Relaxed structures: NbN

Films of NbN with (110) faces were cut to different thicknesses. Each has the bulk's composition, and bare surfaces. The in-plane lattice was held at the bulk's, and all atoms relaxed.

The (110) surface of NbN (F-43m), 6.7 Å film, relaxed in PBE:
8
Lattice="4.7641 0 0 0 3.3687 0 0 0 18.0531" pbc="T T F"
N 1.187 0 6.385
Nb 2.038 1.684 6.851
N 3.76 1.684 7.809
Nb 0.162 0 8.401
Nb 2.544 1.684 9.653
N 1.378 0 10.244
Nb 4.42 0 11.203
N 3.569 1.684 11.668

The (110) surface of NbN (F-43m), 6.7 Å film, relaxed in r2SCAN:
8
Lattice="4.7505 0 0 0 3.3591 0 0 0 18.0531" pbc="T T F"
N 1.185 0 6.392
Nb 2.031 1.68 6.859
N 3.751 1.68 7.809
Nb 0.158 0 8.403
Nb 2.533 1.68 9.65
N 1.376 0 10.244
Nb 4.406 0 11.194
N 3.561 1.68 11.661

The (110) surface of NbN (F-43m), 8.4 Å film, relaxed in PBE:
10
Lattice="4.7641 0 0 0 3.3687 0 0 0 19.7374" pbc="T T F"
N 1.296 0 6.265
Nb 2.115 1.684 6.797
Nb 0.161 0 8.123
N 3.644 1.684 8.087
N 1.054 0 9.869
Nb 2.381 1.684 9.869
Nb 0.161 0 11.615
N 3.644 1.684 11.65
Nb 2.115 1.684 12.941
N 1.296 0 13.472

The (110) surface of NbN (F-43m), 8.4 Å film, relaxed in r2SCAN:
10
Lattice="4.7505 0 0 0 3.3591 0 0 0 19.7374" pbc="T T F"
N 1.285 0 6.273
Nb 2.098 1.68 6.802
Nb 0.161 0 8.138
N 3.638 1.68 8.072
N 1.06 0 9.869
Nb 2.39 1.68 9.869
Nb 0.161 0 11.6
N 3.638 1.68 11.665
Nb 2.098 1.68 12.935
N 1.285 0 13.464

The (110) surface of NbN (F-43m), 10.1 Å film, relaxed in PBE:
12
Lattice="4.7641 0 0 0 3.3687 0 0 0 21.4218" pbc="T T F"
N 1.18 0 6.319
Nb 2.043 1.684 6.806
N 3.708 1.684 7.93
Nb 0.197 0 8.294
Nb 2.374 1.684 9.659
N 1.218 0 10.081
N 3.6 1.684 11.341
Nb 4.756 0 11.763
Nb 2.579 1.684 13.128
N 1.326 0 13.491
Nb 4.425 0 14.615
N 3.562 1.684 15.103

The (110) surface of NbN (F-43m), 10.1 Å film, relaxed in r2SCAN:
12
Lattice="4.7505 0 0 0 3.3591 0 0 0 21.4218" pbc="T T F"
N 1.177 0 6.328
Nb 2.034 1.68 6.82
N 3.701 1.68 7.939
Nb 0.197 0 8.301
Nb 2.368 1.68 9.662
N 1.211 0 10.078
N 3.587 1.68 11.344
Nb 4.743 0 11.76
Nb 2.572 1.68 13.121
N 1.325 0 13.483
Nb 4.41 0 14.602
N 3.552 1.68 15.094

The (110) surface of NbN (F-43m), 11.8 Å film, relaxed in PBE:
14
Lattice="4.7641 0 0 0 3.3687 0 0 0 23.1061" pbc="T T F"
N 1.167 0 6.369
Nb 2.02 1.684 6.85
N 3.749 1.684 7.852
Nb 0.153 0 8.378
Nb 2.465 1.684 9.633
N 1.298 0 10.153
Nb 4.549 0 11.553
N 3.521 1.684 11.553
N 1.298 0 12.954
Nb 2.465 1.684 13.473
Nb 0.153 0 14.729
N 3.749 1.684 15.254
Nb 2.02 1.684 16.257
N 1.167 0 16.737

The (110) surface of NbN (F-43m), 11.8 Å film, relaxed in r2SCAN:
14
Lattice="4.7505 0 0 0 3.3591 0 0 0 23.1061" pbc="T T F"
N 1.175 0 6.373
Nb 2.021 1.68 6.861
N 3.751 1.68 7.862
Nb 0.157 0 8.379
Nb 2.455 1.68 9.628
N 1.276 0 10.155
Nb 4.521 0 11.553
N 3.498 1.68 11.553
N 1.276 0 12.951
Nb 2.455 1.68 13.478
Nb 0.157 0 14.727
N 3.751 1.68 15.245
Nb 2.021 1.68 16.245
N 1.175 0 16.734
